CaZrP2O8 (P-3m1)

This crystal was modelled from BaHfP2O8 (P-3m1) by replacing Hf by Zr, then replacing Ba by Ca.

Method
The geometry is from HSE06 (our DFT code, 420 eV cutoff) under symmetry constraints. Values from r2SCAN (our DFT code), the machine-learned potential SevenNet-0 and MS-PBEl (VASP) follow a separate relaxation.

Computing times, on virtual CPUs of a shared AMD EPYC server
Method | k-points | One run
HSE06 (our DFT code) | 6×6×3 | 54 s on 2 CPUs
r2SCAN (our DFT code) | 6×6×3 | 21 s on 1 CPU
MS-PBEl (VASP) | 6×6×3 | not given
SCAN (VASP) | 6×6×3 | not given
r2SCANh+SOC (our DFT code) | 5×5×3 | 1.9 min on 6 CPUs
HSE06+BSE (VASP) | 6×6×3 | not given
SevenNet-0 | n/a | under 1 s on 1 CPU
One run is the wall time to compute the 12-atom cell from scratch, at fixed geometry with those k-points, plus any analysis of its bands, orbitals and charges, which differs between methods. Semilocal runs correct the energies, forces and stresses of r2SCANh+SOC (our DFT code) for a coarse k-mesh, and a single run's time leaves them out. The time of a method with +BSE in its name includes its semilocal bands and screening, but not the run whose gap it borrows.

A machine-learned potential finds that this structure, once disturbed, distorts and gains at least 29 meV per atom. The formation energy's elemental references include orthorhombic P. MS-PBEl is a meta-GGA “made simple”, meant for molecules on metals. MS-PBEl typically makes a semiconductor's gap 0.7 eV too narrow.

Structure
Trigonal, P-3m1 (No. 164), with a = 5.216 Å, c = 6.775 Å
O 2d (1/3, 2/3, 0.000), 6i (0.1739, 0.3479, 0.303)
P 2d (1/3, 2/3, 0.220)
Ca 1a (0, 0, 0)
Zr 1b (0, 0, 1/2)

Properties
Band gap (eV): HSE06 gives 5.30, r2SCAN gives 4.12, MS-PBEl gives 3.95
Formation energy (eV/atom): HSE06 gives −2.889, r2SCAN gives −2.988, SevenNet-0 gives −2.783, MS-PBEl gives −2.763
Volume per atom (Å³): HSE06 gives 13.30, r2SCAN gives 13.19, SevenNet-0 gives 13.77, MS-PBEl gives 13.71
Bulk modulus (GPa): SevenNet-0 gives 67
Harmonic-mean electron mass (m_e): r2SCAN gives 0.782, MS-PBEl gives 0.809
Harmonic-mean hole mass (m_e): MS-PBEl gives 2.55
Shear modulus (GPa): SevenNet-0 gives 32
Debye temperature from elasticity (K): SevenNet-0 gives 438
Highest TO phonon at Γ (cm⁻¹): HSE06 gives 1238, r2SCAN gives 1217, SevenNet-0 gives 1168

LDA in our DFT code disagrees on the bulk modulus, giving 99 GPa. PBEsol in the program VASP disagrees on the bulk modulus, giving 86 GPa. Excitons were added by the Bethe-Salpeter equation (HSE06+BSE, in VASP), on PBEsol bands moved rigidly to the gap of HSE06. In tests, such excitons' binding energies lay up to 35% above those of published calculations. The ions are held still. In a polar crystal their screening weakens the real binding, at times severalfold if it is well under 1 eV. The equation's k-mesh and limited bands can put its refractive index 5% off, or 10% near the absorption edge. HSE06's gap is often 1 to 3 eV too narrow in a wide-gap crystal, and about 1 eV in a thin film, which puts the excitons too low by as much, and an index up to 15% too high. In HSE06+BSE, the lowest direct exciton's binding energy is 0.75 eV and the mean refractive index at 589 nm is 1.84. The binding energy counts from the smallest direct gap, and that exciton is dark or weak.

Stability
At 0 K, HSE06 finds it unstable, with imaginary vibration at the zone centre (down to 108i cm⁻¹).